Relaxed structures: YScAl4N6

One point defect at a time was put into YScAl4N6: N vacancy (site 2 of 4); Al vacancy (site 2 of 2); Li interstitial. The perfect cell has 36 atoms. Its lattice was held, and the atoms relaxed.

YScAl4N6 (Cm), relaxed in PBEsol (Quantum ESPRESSO):
{"group": "Cm", "cell": {"a": 5.708, "b": 9.966, "c": 5.044, "beta": 90.1}, "sites": [["Al", "4b", 0.1626, 0.175, 0.0096], ["Al", "4b", 0.3335, 0.3289, 0.5128], ["N", "2a", 0.2115, 0.5, 0.6024], ["N", "2a", 0.3127, 0, 0.0652], ["N", "4b", 0.1397, 0.1922, 0.638], ["N", "4b", 0.349, 0.3192, 0.137], ["Sc", "2a", 0.1871, 0.5, 0.0249], ["Y", "2a", 0.3192, 0, 0.5368]]}

A neutral N vacancy (site 2 of 4) in YScAl4N6 (Cm), 36-atom cell, relaxed in PBEsol (Quantum ESPRESSO):
35
Lattice="5.7124 0 -5.0492 -2.8494 -4.9832 -5.0416 -2.8494 4.9832 -5.0416" pbc="T T T"
N -1.627 -0.029 -12.149
N 0.845 -1.901 -11.915
N 0.79 1.973 -11.91
Al 0.927 -1.718 -10.037
Sc -1.79 -0.024 -9.974
Al 0.924 1.737 -10.029
N -3.951 0.042 -9.802
N 1.769 0.007 -9.744
N 1.985 -3.14 -9.396
N -0.867 -1.834 -9.395
N -0.87 1.779 -9.407
N 2.021 3.157 -9.414
Al 1.901 -3.292 -7.502
Al -0.989 -1.699 -7.506
Al -0.912 1.686 -7.517
Al 1.934 3.251 -7.526
Y -3.893 0.036 -7.369
Y 1.869 -0.063 -7.322
N 4.163 0.037 -7.055
N -1.651 -0.008 -7.03
N 0.73 -1.988 -6.855
N 0.845 1.871 -6.896
N -2.004 3.077 -6.905
Al -1.954 -3.229 -4.953
Al 0.911 -1.762 -4.978
Al 0.938 1.71 -5.014
Al -1.921 3.255 -5.023
Sc -1.797 0.02 -4.886
Sc 3.946 -0.005 -4.859
N 1.772 -0.028 -4.738
N -0.885 -1.802 -4.358
N -0.842 1.836 -4.364
Al -0.923 -1.684 -2.455
Al -0.911 1.74 -2.469
Y 1.803 0.056 -2.294

A neutral Al vacancy (site 2 of 2) in YScAl4N6 (Cm), 36-atom cell, spin-polarized, relaxed in PBEsol (Quantum ESPRESSO):
35
Lattice="5.7124 0 -5.0492 -2.8494 -4.9832 -5.0416 -2.8494 4.9832 -5.0416" pbc="T T T"
N -1.673 0.001 -12.187
N 0.789 -1.886 -11.86
N 0.812 1.9 -11.877
Sc -1.84 -0.028 -10.073
Al 0.993 -1.716 -10.004
Al 0.941 1.703 -9.986
N -3.936 0.029 -9.744
N 1.82 -0.003 -9.703
N 2.028 -3.162 -9.394
N -0.879 1.697 -9.403
N 2.046 3.153 -9.425
N -0.735 -1.585 -9.304
Al 1.922 -3.282 -7.511
Al -1.006 1.687 -7.498
Al 1.937 3.307 -7.53
Al -0.964 -1.68 -7.444
Y -3.862 -0.001 -7.365
Y 1.818 -0.022 -7.201
N 0.781 1.932 -7.162
N 4.088 0.006 -7.07
N -2.08 -3.036 -6.873
N -1.651 0.011 -6.948
N -2.034 3.124 -6.923
N 0.772 -1.985 -6.848
Al -1.907 3.321 -5.068
Al -1.915 -3.237 -5.006
Al 0.928 -1.843 -4.985
Sc 3.994 -0.011 -4.912
N 1.967 -0.265 -4.779
Sc -1.779 -0.002 -4.828
N -0.85 -1.827 -4.336
N -1.067 1.866 -4.283
Y 1.78 0.068 -2.535
Al -0.958 -1.714 -2.445
Al -0.978 1.736 -2.41

A neutral Li interstitial in YScAl4N6 (Cm), 36-atom cell, relaxed in PBEsol (Quantum ESPRESSO):
37
Lattice="5.7124 0 -5.0492 -2.8494 -4.9832 -5.0416 -2.8494 4.9832 -5.0416" pbc="T T T"
N -1.636 -0.023 -12.039
N 0.795 -1.957 -11.911
N 0.769 1.92 -11.897
Al 0.909 -1.759 -10.02
Al 0.845 1.716 -10.045
Sc -1.814 -0.038 -9.874
N -3.971 -0.03 -9.721
N 1.791 0.016 -9.707
N 1.956 -3.202 -9.379
N -0.887 -1.874 -9.392
N -0.887 1.769 -9.361
N 1.982 3.112 -9.349
Li 2.863 1.568 -8.693
Al 1.887 -3.333 -7.486
Al -0.955 -1.762 -7.509
Al -0.941 1.668 -7.484
Al 1.866 3.298 -7.413
Y -3.889 -0.007 -7.326
Y 1.755 -0.157 -7.204
N -1.611 -0.051 -7.081
N 4.047 -0.012 -7.012
N 0.806 1.871 -6.851
N -2.061 3.029 -6.862
N -2.049 -3.083 -6.819
N 0.74 -2.044 -6.809
Sc -1.732 -0.147 -4.96
Al 0.862 1.688 -4.968
Al -1.937 3.272 -5.013
Al -1.964 -3.303 -4.949
Al 0.873 -1.824 -4.933
Sc 3.883 -0.042 -4.848
N 1.679 -0.062 -4.695
N -0.891 -1.904 -4.296
N -0.964 1.759 -4.31
Al -0.97 -1.714 -2.422
Al -0.903 1.663 -2.368
Y 1.819 -0.021 -2.293
